Relaxed structures: FeSi4P4

In FeSi4P4, one Fe atom in 4 was replaced by Ru or Rh. All runs used one cell of 36 atoms, in which the atoms and the lattice relaxed.

FeSi4P4 (P1), relaxed in r2SCAN (VASP):
36
Lattice="4.0901 4.9447 5.624 -4.4945 -5.4936 5.6211 5.6466 -4.9426 -5.6225" pbc="T T T"
Si 3.53 -3.297 -3.199
P 4.506 -4.008 -1.302
Si 3.696 -7.276 -0.646
Si 5.554 -2.057 -0.645
Fe 3.011 -5.217 0
Fe 0.001 0.001 0
Fe 4.869 0.002 0.001
P 0.375 -8.381 0.662
P 2.233 -3.162 0.663
P 7.101 -3.161 0.664
Si 1.525 -6.441 1.219
Si 3.383 -1.223 1.22
Si 8.252 -1.222 1.221
P -0.383 -5.244 1.739
P 4.486 -5.243 1.739
P 1.475 -0.025 1.74
P 6.344 -0.024 1.74
Si 0.894 -3.572 2.424
Si 5.762 -3.571 2.424
Si 2.752 1.647 2.425
P 2.456 -7.24 3.174
P -0.554 -2.022 3.174
P 4.314 -2.021 3.175
Si -1.099 -5.558 3.919
Si 3.769 -5.557 3.92
Si 0.759 -0.34 3.92
Si 5.627 -0.339 3.921
P -2.998 -4.284 4.319
P 1.87 -4.283 4.32
P 3.728 0.935 4.321
Si 2.917 -2.332 4.977
Si 4.775 2.886 4.978
Fe 2.232 -0.273 5.623
P -0.403 -3.437 6.285
Si 0.747 -1.498 6.843
P 1.678 -2.296 8.797

Ru substituting for Fe in FeSi4P4 (P1), 1 in 4, relaxed in r2SCAN (VASP):
36
Lattice="4.1082 4.9691 5.6511 -4.5097 -5.5254 5.6489 5.672 -4.9717 -5.6456" pbc="T T T"
Si 3.542 -3.314 -3.212
P 4.531 -4.026 -1.315
Si 5.581 -2.067 -0.653
Si 3.737 -7.311 -0.647
Fe 3.032 -5.252 -0.005
Fe 4.89 -0.003 0.003
P 0.344 -8.361 0.681
P 2.264 -3.195 0.68
P 7.111 -3.189 0.67
Si 1.527 -6.456 1.22
Si 3.419 -1.245 1.24
Si 8.236 -1.268 1.275
P 4.505 -5.282 1.737
P -0.38 -5.257 1.751
P 1.542 -0.035 1.81
P 6.361 -0.022 1.762
Si 0.891 -3.579 2.436
Si 5.78 -3.605 2.428
Si 2.786 1.663 2.458
P 2.45 -7.295 3.169
P -0.545 -2.021 3.203
P 4.344 -2.048 3.198
Si -1.087 -5.593 3.932
Si 3.733 -5.593 3.885
Si 5.654 -0.356 3.942
Si 0.766 -0.338 3.956
P -2.952 -4.272 4.289
P 1.865 -4.298 4.333
P 3.754 0.918 4.351
Si 2.914 -2.336 4.996
Si 4.836 2.831 4.991
Ru 4.099 4.952 5.645
Fe 2.235 -0.277 5.662
P -0.403 -3.462 6.325
Si 0.752 -1.515 6.886
P 1.702 -2.316 8.841

Ru substituting for Fe in FeSi4P4 (P1), 1 in 4, relaxed in PBEsol (VASP):
36
Lattice="4.0802 4.9329 5.6281 -4.4844 -5.4817 5.6268 5.6514 -4.9452 -5.6272" pbc="T T T"
Si 3.539 -3.292 -3.21
P 4.498 -4.017 -1.296
Si 3.714 -7.26 -0.634
Si 5.538 -2.053 -0.642
Fe 3.033 -5.209 -0.008
P 7.097 -3.186 0.644
P 0.37 -8.306 0.656
P 2.283 -3.188 0.659
Si 1.533 -6.395 1.201
Si 3.415 -1.229 1.225
Si 8.198 -1.26 1.262
P 4.47 -5.265 1.711
P -0.392 -5.226 1.728
P 6.309 -0.034 1.738
P 1.524 -0.043 1.793
Si 5.76 -3.586 2.406
Si 0.897 -3.546 2.418
Si 2.783 1.656 2.447
P 2.426 -7.253 3.153
P -0.553 -2.007 3.197
P 4.313 -2.044 3.188
Si 3.721 -5.552 3.87
Si -1.065 -5.547 3.923
Si 5.636 -0.354 3.933
Si 0.77 -0.324 3.95
P -2.942 -4.25 4.284
P 1.84 -4.283 4.33
P 3.718 0.888 4.353
Si 2.879 -2.314 4.983
Si 4.794 2.805 4.983
Fe 0.39 -5.478 5.63
Fe 2.228 -0.263 5.643
Ru 4.081 4.931 5.626
P -0.376 -3.449 6.283
Si 0.757 -1.495 6.85
P 1.681 -2.304 8.81

Rh substituting for Fe in FeSi4P4 (P1), 1 in 4, relaxed in r2SCAN (VASP):
36
Lattice="4.1407 4.981 5.6696 -4.507 -5.5221 5.625 5.6465 -4.9615 -5.6324" pbc="T T T"
Si 3.516 -3.312 -3.194
P 4.517 -4.006 -1.296
Si 3.716 -7.29 -0.619
Si 5.568 -2.057 -0.615
Fe 3.023 -5.229 -0.001
P 0.321 -8.338 0.682
P 2.264 -3.178 0.683
P 7.113 -3.178 0.678
Si 1.533 -6.445 1.218
Si 3.442 -1.241 1.238
Si 8.237 -1.278 1.312
P 4.507 -5.258 1.734
P -0.389 -5.249 1.733
P 1.56 -0.029 1.816
P 6.375 0.001 1.767
Si 0.887 -3.576 2.425
Si 5.774 -3.579 2.433
Si 2.797 1.678 2.452
P 2.444 -7.283 3.179
P -0.531 -2.015 3.206
P 4.354 -2.026 3.216
Si -1.078 -5.586 3.925
Si 3.718 -5.571 3.867
Si 0.776 -0.327 3.963
Si 5.678 -0.343 3.964
P -2.943 -4.253 4.261
P 1.869 -4.277 4.34
P 3.763 0.928 4.353
Si 2.924 -2.322 5.015
Si 4.862 2.814 5.014
Fe 0.391 -5.506 5.639
Fe 2.255 -0.258 5.659
Rh 4.115 4.951 5.651
P -0.382 -3.447 6.307
Si 0.782 -1.51 6.87
P 1.722 -2.283 8.848

Rh substituting for Fe in FeSi4P4 (P1), 1 in 4, relaxed in PBEsol (VASP):
36
Lattice="4.1188 4.9474 5.6507 -4.4817 -5.4759 5.5972 5.6244 -4.9358 -5.6124" pbc="T T T"
Si 3.509 -3.292 -3.19
P 4.485 -3.996 -1.276
Si 3.69 -7.24 -0.605
Si 5.527 -2.045 -0.597
Fe 3.022 -5.185 -0.004
Rh 9.732 -0.001 0.024
P 0.348 -8.282 0.657
P 2.282 -3.169 0.661
P 7.107 -3.171 0.655
Si 1.539 -6.383 1.204
Si 3.439 -1.226 1.225
Si 8.206 -1.265 1.306
P -0.401 -5.216 1.704
P 4.475 -5.237 1.703
P 6.326 -0.009 1.744
P 1.541 -0.04 1.796
Si 5.755 -3.556 2.41
Si 0.893 -3.544 2.405
Si 2.794 1.672 2.438
P 2.423 -7.237 3.167
P -0.537 -2 3.202
P 4.324 -2.018 3.209
Si -1.054 -5.537 3.912
Si 3.715 -5.525 3.853
Si 0.783 -0.313 3.959
Si 5.664 -0.337 3.956
P -2.934 -4.229 4.249
P 1.849 -4.258 4.334
P 3.731 0.901 4.35
Si 2.893 -2.301 5.005
Si 4.822 2.792 5.009
Fe 0.403 -5.453 5.614
Fe 2.255 -0.243 5.639
P -0.352 -3.429 6.26
Si 0.791 -1.487 6.834
P 1.708 -2.263 8.816
